Relaxed structures: SnGeSi

In SnGeSi, every Ge atom was replaced by C or Pb. Each began in the structure of SnGeSi, and the atoms and the lattice relaxed within its symmetry.

SnGeSi (P3m1), relaxed in optB88-vdW (VASP):
{"group": "P3m1", "cell": {"a": 4.229, "c": 10.36}, "sites": [["Ge", "1b", "1/3", "2/3", 0.3152], ["Ge", "1c", "2/3", "1/3", 0.67], ["Si", "1a", 0, 0, 0.0166], ["Si", "1a", 0, 0, 0.2445], ["Sn", "1b", "1/3", "2/3", 0.5753], ["Sn", "1c", "2/3", "1/3", 0.9284]]}

SnGeSi (P3m1), relaxed in LDA (CP2K):
{"group": "P3m1", "cell": {"a": 4.109, "c": 10.059}, "sites": [["Ge", "1b", "1/3", "2/3", 0.317], ["Ge", "1c", "2/3", "1/3", 0.6689], ["Si", "1a", 0, 0, 0.0149], ["Si", "1a", 0, 0, 0.2461], ["Sn", "1b", "1/3", "2/3", 0.5763], ["Sn", "1c", "2/3", "1/3", 0.9269]]}

SnCSi (P3m1), unstable to distortion according to a learned potential, relaxed in r2SCAN (our DFT code):
{"group": "P3m1", "cell": {"a": 3.255, "c": 11.537}, "sites": [["C", "1b", "1/3", "2/3", 0.355], ["C", "1c", "2/3", "1/3", 0.6265], ["Si", "1a", 0, 0, 0.0971], ["Si", "1a", 0, 0, 0.3056], ["Sn", "1b", "1/3", "2/3", 0.5485], ["Sn", "1c", "2/3", "1/3", 0.8173]]}

SnCSi (P3m1), unstable to distortion according to a learned potential, relaxed in PBEsol (our DFT code):
{"group": "P3m1", "cell": {"a": 3.251, "c": 11.03}, "sites": [["C", "1b", "1/3", "2/3", 0.3496], ["C", "1c", "2/3", "1/3", 0.6331], ["Si", "1a", 0, 0, 0.081], ["Si", "1a", 0, 0, 0.2997], ["Sn", "1b", "1/3", "2/3", 0.5528], ["Sn", "1c", "2/3", "1/3", 0.8338]]}

SnCSi (P3m1), unstable to distortion according to a learned potential, relaxed in optB88-vdW (VASP):
{"group": "P3m1", "cell": {"a": 3.286, "c": 11.542}, "sites": [["C", "1b", "1/3", "2/3", 0.3526], ["C", "1c", "2/3", "1/3", 0.6285], ["Si", "1a", 0, 0, 0.0939], ["Si", "1a", 0, 0, 0.3036], ["Sn", "1b", "1/3", "2/3", 0.5493], ["Sn", "1c", "2/3", "1/3", 0.8221]]}

SnCSi (P3m1), unstable to distortion according to a learned potential, relaxed in HSE06 (our DFT code):
{"group": "P3m1", "cell": {"a": 3.251, "c": 11.554}, "sites": [["C", "1b", "1/3", "2/3", 0.3565], ["C", "1c", "2/3", "1/3", 0.6248], ["Si", "1a", 0, 0, 0.0992], ["Si", "1a", 0, 0, 0.3075], ["Sn", "1b", "1/3", "2/3", 0.5489], ["Sn", "1c", "2/3", "1/3", 0.813]]}

SnCSi (P3m1), unstable to distortion according to a learned potential, relaxed in LDA (CP2K):
{"group": "P3m1", "cell": {"a": 3.228, "c": 10.923}, "sites": [["C", "1b", "1/3", "2/3", 0.3521], ["C", "1c", "2/3", "1/3", 0.6293], ["Si", "1a", 0, 0, 0.0829], ["Si", "1a", 0, 0, 0.3018], ["Sn", "1b", "1/3", "2/3", 0.5548], ["Sn", "1c", "2/3", "1/3", 0.8291]]}

SnPbSi (P3m1), relaxed in r2SCAN (our DFT code):
{"group": "P3m1", "cell": {"a": 4.451, "c": 11.072}, "sites": [["Pb", "1b", "1/3", "2/3", 0.3084], ["Pb", "1c", "2/3", "1/3", 0.6806], ["Si", "1a", 0, 0, 0.0167], ["Si", "1a", 0, 0, 0.2286], ["Sn", "1b", "1/3", "2/3", 0.5715], ["Sn", "1c", "2/3", "1/3", 0.9442]]}

SnPbSi (P3m1), relaxed in PBEsol (our DFT code):
{"group": "P3m1", "cell": {"a": 4.425, "c": 11.063}, "sites": [["Pb", "1b", "1/3", "2/3", 0.3078], ["Pb", "1c", "2/3", "1/3", 0.6819], ["Si", "1a", 0, 0, 0.0167], ["Si", "1a", 0, 0, 0.2285], ["Sn", "1b", "1/3", "2/3", 0.5702], ["Sn", "1c", "2/3", "1/3", 0.9449]]}

SnPbSi (P3m1), relaxed in optB88-vdW (VASP):
{"group": "P3m1", "cell": {"a": 4.498, "c": 11.251}, "sites": [["Pb", "1b", "1/3", "2/3", 0.3085], ["Pb", "1c", "2/3", "1/3", 0.6819], ["Si", "1a", 0, 0, 0.0173], ["Si", "1a", 0, 0, 0.2269], ["Sn", "1b", "1/3", "2/3", 0.5706], ["Sn", "1c", "2/3", "1/3", 0.9448]]}

SnPbSi (P3m1), relaxed in HSE06 (our DFT code):
{"group": "P3m1", "cell": {"a": 4.446, "c": 11.0}, "sites": [["Pb", "1b", "1/3", "2/3", 0.3083], ["Pb", "1c", "2/3", "1/3", 0.6799], ["Si", "1a", 0, 0, 0.016], ["Si", "1a", 0, 0, 0.2296], ["Sn", "1b", "1/3", "2/3", 0.5721], ["Sn", "1c", "2/3", "1/3", 0.9441]]}

SnPbSi (P3m1), relaxed in LDA (CP2K):
{"group": "P3m1", "cell": {"a": 4.353, "c": 10.711}, "sites": [["Pb", "1b", "1/3", "2/3", 0.3108], ["Pb", "1c", "2/3", "1/3", 0.6775], ["Si", "1a", 0, 0, 0.0146], ["Si", "1a", 0, 0, 0.2318], ["Sn", "1b", "1/3", "2/3", 0.574], ["Sn", "1c", "2/3", "1/3", 0.9412]]}

SnPbSi (P3m1), held on the lattice of SnGeSi, relaxed in r2SCAN (our DFT code):
{"group": "P3m1", "cell": {"a": 4.174, "c": 10.229}, "sites": [["Pb", "1b", "1/3", "2/3", 0.3061], ["Pb", "1c", "2/3", "1/3", 0.6832], ["Si", "1a", 0, 0, 0.0125], ["Si", "1a", 0, 0, 0.2314], ["Sn", "1b", "1/3", "2/3", 0.5697], ["Sn", "1c", "2/3", "1/3", 0.9472]]}

SnPbSi (P3m1), held on the lattice of SnGeSi, relaxed in PBEsol (our DFT code):
{"group": "P3m1", "cell": {"a": 4.164, "c": 10.202}, "sites": [["Pb", "1b", "1/3", "2/3", 0.3042], ["Pb", "1c", "2/3", "1/3", 0.6849], ["Si", "1a", 0, 0, 0.0118], ["Si", "1a", 0, 0, 0.2311], ["Sn", "1b", "1/3", "2/3", 0.5683], ["Sn", "1c", "2/3", "1/3", 0.9497]]}

SnPbSi (P3m1), held on the lattice of SnGeSi, relaxed in optB88-vdW (VASP):
{"group": "P3m1", "cell": {"a": 4.229, "c": 10.36}, "sites": [["Pb", "1b", "1/3", "2/3", 0.3072], ["Pb", "1c", "2/3", "1/3", 0.6832], ["Si", "1a", 0, 0, 0.0126], ["Si", "1a", 0, 0, 0.2298], ["Sn", "1b", "1/3", "2/3", 0.5701], ["Sn", "1c", "2/3", "1/3", 0.947]]}

SnPbSi (P3m1), held on the lattice of SnGeSi, relaxed in HSE06 (our DFT code):
{"group": "P3m1", "cell": {"a": 4.171, "c": 10.223}, "sites": [["Pb", "1b", "1/3", "2/3", 0.3067], ["Pb", "1c", "2/3", "1/3", 0.6822], ["Si", "1a", 0, 0, 0.0127], ["Si", "1a", 0, 0, 0.232], ["Sn", "1b", "1/3", "2/3", 0.5703], ["Sn", "1c", "2/3", "1/3", 0.9461]]}

SnPbSi (P3m1), held on the lattice of SnGeSi, relaxed in LDA (CP2K):
{"group": "P3m1", "cell": {"a": 4.108, "c": 10.058}, "sites": [["Pb", "1b", "1/3", "2/3", 0.3097], ["Pb", "1c", "2/3", "1/3", 0.6798], ["Si", "1a", 0, 0, 0.0118], ["Si", "1a", 0, 0, 0.2334], ["Sn", "1b", "1/3", "2/3", 0.5723], ["Sn", "1c", "2/3", "1/3", 0.9429]]}
